Relaxed structures: Cd2SnPbPAs3

Biaxial strain was applied to Cd2SnPbPAs3 in the (001) plane. Positive strain is tensile. Indices refer to the conventional cell of the ordered crystal (P1). The atoms and the rest of the lattice relaxed, so that the only stress is the imposed one.

Cd2SnPbPAs3 (P1), relaxed in SCAN+rVV10 (VASP):
8
Lattice="-3.0055 -3.0554 -6.0249 -3.0113 3.0564 -6.0253 6.0705 0.0028 0.0095" pbc="T T T"
Cd -4.401 -0.015 -10.607
As 0.089 1.489 -9.077
Pb -1.488 -0.057 -7.534
P 0.064 -1.522 -5.993
As 3.026 1.514 -5.976
Sn 1.531 -0.073 -4.518
As -0.036 1.406 -3.026
Cd 4.462 -0.017 -1.427

Cd2SnPbPAs3 (P1), +1% biaxial strain in the (001) plane, relaxed in PBEsol (VASP):
8
Lattice="-3.0258 -3.083 -5.9675 -3.0344 3.0868 -5.9678 6.1292 0 0.0022" pbc="T T T"
Cd -4.463 0 -10.497
As 0.099 1.523 -8.989
Pb -1.477 -0.07 -7.46
P 0.076 -1.565 -5.934
As 3.059 1.516 -5.927
Sn 1.54 -0.078 -4.485
As -0.035 1.427 -3.017
Cd 4.538 -0.004 -1.423

Cd2SnPbPAs3 (P1), +1% biaxial strain in the (001) plane, relaxed in r2SCAN (VASP):
8
Lattice="-3.0492 -3.1019 -5.9865 -3.0576 3.106 -5.987 6.1727 0.0003 0.004" pbc="T T T"
Cd -4.504 -0.002 -10.526
Pb -1.488 -0.069 -7.481
P 0.077 -1.561 -5.95
As 3.076 1.508 -5.943
Sn 1.548 -0.078 -4.5
As 3.133 -1.568 -3.031
As -0.013 1.438 -3.028
Cd 4.575 -0.005 -1.431

Cd2SnPbPAs3 (P1), +2% biaxial strain in the (001) plane, relaxed in PBEsol (VASP):
8
Lattice="-3.0568 -3.1133 -5.8939 -3.0655 3.1175 -5.8944 6.1899 0 0.0033" pbc="T T T"
Cd -4.511 0.001 -10.366
As 0.092 1.539 -8.878
Pb -1.492 -0.071 -7.367
P 0.076 -1.579 -5.86
As 3.088 1.528 -5.852
Sn 1.553 -0.079 -4.43
As -0.029 1.443 -2.98
Cd 4.585 -0.005 -1.405

Cd2SnPbPAs3 (P1), +2% biaxial strain in the (001) plane, relaxed in r2SCAN (VASP):
8
Lattice="-3.0801 -3.1324 -5.9141 -3.0886 3.1369 -5.9149 6.2338 0.0003 0.0049" pbc="T T T"
Cd -4.551 -0.001 -10.398
Pb -1.503 -0.07 -7.39
P 0.078 -1.574 -5.877
As 3.105 1.518 -5.87
Sn 1.562 -0.078 -4.446
As 3.157 -1.583 -2.994
As -0.008 1.454 -2.991
Cd 4.622 -0.005 -1.414

Cd2SnPbPAs3 (P1), +3% biaxial strain in the (001) plane, relaxed in PBEsol (VASP):
8
Lattice="-3.0874 -3.1437 -5.8186 -3.0962 3.1483 -5.8193 6.2506 0 0.004" pbc="T T T"
Cd -4.556 0.001 -10.232
Pb -1.507 -0.071 -7.272
P 0.076 -1.591 -5.785
As 3.118 1.539 -5.776
Sn 1.568 -0.08 -4.374
As 3.182 -1.593 -2.946
As -0.024 1.458 -2.942
Cd 4.63 -0.005 -1.388

Cd2SnPbPAs3 (P1), +3% biaxial strain in the (001) plane, relaxed in r2SCAN (VASP):
8
Lattice="-3.1107 -3.1631 -5.8399 -3.1193 3.1678 -5.8407 6.2949 0.0003 0.0054" pbc="T T T"
Cd -4.597 -0.001 -10.266
Pb -1.518 -0.07 -7.296
P 0.078 -1.586 -5.803
As 3.135 1.529 -5.795
Sn 1.577 -0.079 -4.39
As 3.182 -1.598 -2.957
As -0.002 1.469 -2.954
Cd 4.668 -0.005 -1.396

Cd2SnPbPAs3 (P1), +3% biaxial strain in the (001) plane, relaxed in SCAN+rVV10 (VASP):
8
Lattice="-3.0887 -3.1469 -5.8055 -3.0954 3.1443 -5.8034 6.2541 0.0021 0.0023" pbc="T T T"
Cd -4.555 -0.014 -10.194
As 0.082 1.546 -8.743
Pb -1.509 -0.062 -7.255
P 0.067 -1.588 -5.775
As 3.12 1.531 -5.764
Sn 1.569 -0.087 -4.368
As -0.001 1.459 -2.927
Cd 4.632 0.002 -1.398

Cd2SnPbPAs3 (P1), +3% biaxial strain in the (001) plane, other dimensions held, relaxed in PBEsol (VASP):
8
Lattice="-3.0835 -3.1443 -6.0398 -3.0923 3.1476 -6.0398 6.2506 0 0" pbc="T T T"
Cd -4.552 0.002 -10.619
Pb -1.5 -0.072 -7.547
P 0.083 -1.597 -6.005
As 3.119 1.536 -6
Sn 1.568 -0.081 -4.544
As 3.184 -1.589 -3.059
As -0.021 1.458 -3.057
Cd 4.633 -0.003 -1.448

Cd2SnPbPAs3 (P1), +3% biaxial strain in the (001) plane, other dimensions held, relaxed in r2SCAN (VASP):
8
Lattice="-3.1078 -3.1637 -6.0583 -3.1164 3.1672 -6.0586 6.2949 0.0003 0.0024" pbc="T T T"
Cd -4.594 -0.001 -10.648
Pb -1.513 -0.071 -7.569
P 0.084 -1.59 -6.019
As 3.135 1.526 -6.015
Sn 1.578 -0.08 -4.557
As 3.183 -1.595 -3.069
As 0 1.467 -3.068
Cd 4.67 -0.004 -1.454
